Relaxed structures: Ni2MnSb

The amount of Li in Ni2MnSb was varied, by putting it in place of one Ni atom in cells of 32, 16 and 8 atoms. In each cell the atoms and the lattice relaxed.

Li substituting for Ni in Ni2MnSb (Fm-3m), 6.25% Li, spin-polarized, relaxed in PBE (VASP):
{"group": "F-43m", "cell": {"a": 12.153}, "sites": [["Li", "4d", 0.25, 0.25, 0.75], ["Mn", "16e", 0.1234, 0.1234, 0.6234], ["Mn", "16e", 0.1254, 0.1254, 0.1254], ["Ni", "4a", 0, 0, 0], ["Ni", "4b", 0, 0, 0.5], ["Ni", "4c", 0.25, 0.25, 0.25], ["Ni", "24f", 0, 0, 0.2538], ["Ni", "24g", 0.0064, 0.25, 0.75], ["Sb", "16e", 0.1227, 0.1227, 0.8773], ["Sb", "16e", 0.1263, 0.1263, 0.3737]]}

Li substituting for Ni in Ni2MnSb (Fm-3m), 12.5% Li, spin-polarized, relaxed in PBE (VASP):
{"group": "P-43m", "cell": {"a": 6.091}, "sites": [["Li", "1b", 0.5, 0.5, 0.5], ["Mn", "4e", 0.2478, 0.2478, 0.7522], ["Ni", "1a", 0, 0, 0], ["Ni", "3c", 0, 0.5, 0.5], ["Ni", "3d", 0, 0, 0.5], ["Sb", "4e", 0.2474, 0.2474, 0.2474]]}

Li substituting for Ni in Ni2MnSb (Fm-3m), 25% Li, spin-polarized, relaxed in PBE (VASP):
8
Lattice="0 3.0344 -3.0344 0 3.0344 3.0344 6.2302 0 0" pbc="T T T"
Ni 1.558 1.517 -1.517
Ni 4.673 1.517 -1.517
Mn 0.048 0 0
Sb 3.078 0 0
Sb 0.037 3.034 0
Mn 3.067 3.034 0
Ni 1.558 1.517 1.517
Li 4.673 1.517 1.517
